Relaxed structures: Ir3Cu3Al2

In Ir3Cu3Al2, every Ir atom was replaced by Ru or Rh. Each began in the structure of Ir3Cu3Al2, and the atoms and the lattice relaxed within its symmetry.

Ru3Cu3Al2 (R-3m), spin-polarized, unstable to distortion according to a learned potential, relaxed in PBE (Quantum ESPRESSO):
{"group": "R-3m", "cell": {"a": 4.252, "c": 20.656}, "sites": [["Al", "6c", 0, 0, 0.2492], ["Cu", "3b", 0, 0, 0.5], ["Cu", "6c", 0, 0, 0.1255], ["Ru", "3a", 0, 0, 0], ["Ru", "6c", 0, 0, 0.375]]}
